Relaxed structures: VCoSi

Films of VCoSi with (100) faces were cut to different thicknesses. Each has the bulk's composition, and bare surfaces. The in-plane lattice was held at the bulk's, and all atoms relaxed.

VCoSi (Pnma), relaxed in PBEsol (Quantum ESPRESSO):
{"group": "Pnma", "cell": {"a": 5.891, "b": 3.52, "c": 6.749}, "sites": [["Co", "4c", 0.1427, 0.25, 0.5606], ["Si", "4c", 0.2333, 0.75, 0.3761], ["V", "4c", 0.0248, 0.25, 0.1785]]}

The (100) surface of VCoSi (Pnma), 5.9 Å film, relaxed in PBEsol (Quantum ESPRESSO):
12
Lattice="3.5199 0 0 0 6.7493 0 0 0 18.6967" pbc="T T F"
Si 0.88 6.11 6.517
Co 2.64 0.476 7.263
V 2.64 4.706 7.643
V 0.88 1.915 8.062
Co 0.88 6.302 8.804
Si 0.88 4.114 9.225
Si 2.64 0.739 9.472
Co 2.64 2.927 9.892
V 2.64 5.29 10.635
V 0.88 1.331 11.053
Co 0.88 3.851 11.434
Si 2.64 2.735 12.18

The (100) surface of VCoSi (Pnma), 8.8 Å film, relaxed in PBEsol (Quantum ESPRESSO):
18
Lattice="3.5199 0 0 0 6.7493 0 0 0 21.6436" pbc="T T F"
Si 0.88 5.972 6.513
Co 2.64 0.441 7.122
V 2.64 4.641 7.738
V 0.88 2.101 8.04
Co 0.88 6.345 8.748
Si 2.64 0.848 9.293
Si 0.88 4.186 9.405
Co 2.64 2.961 9.995
V 2.64 5.523 10.656
V 0.88 1.226 10.988
Co 0.88 3.788 11.648
Si 2.64 2.563 12.238
Si 0.88 5.902 12.35
Co 2.64 0.405 12.896
V 2.64 4.649 13.604
V 0.88 2.109 13.905
Co 0.88 6.308 14.522
Si 2.64 0.777 15.131

The (100) surface of VCoSi (Pnma), 11.8 Å film, relaxed in PBEsol (Quantum ESPRESSO):
24
Lattice="3.5199 0 0 0 6.7493 0 0 0 24.5904" pbc="T T F"
Si 0.88 5.969 6.517
Co 2.64 0.434 7.126
V 2.64 4.637 7.739
V 0.88 2.096 8.044
Co 0.88 6.34 8.757
Si 2.64 0.838 9.297
Si 0.88 4.187 9.405
Co 2.64 2.958 9.972
V 2.64 5.517 10.68
V 0.88 1.202 10.989
Co 0.88 3.781 11.637
Si 2.64 2.537 12.195
Si 0.88 5.912 12.396
Co 2.64 0.407 12.954
V 2.64 4.576 13.601
V 0.88 2.142 13.911
Co 0.88 6.332 14.618
Si 2.64 0.812 15.186
Si 0.88 4.213 15.294
Co 2.64 2.965 15.833
V 2.64 5.471 16.546
V 0.88 1.262 16.852
Co 0.88 3.809 17.464
Si 2.64 2.595 18.073
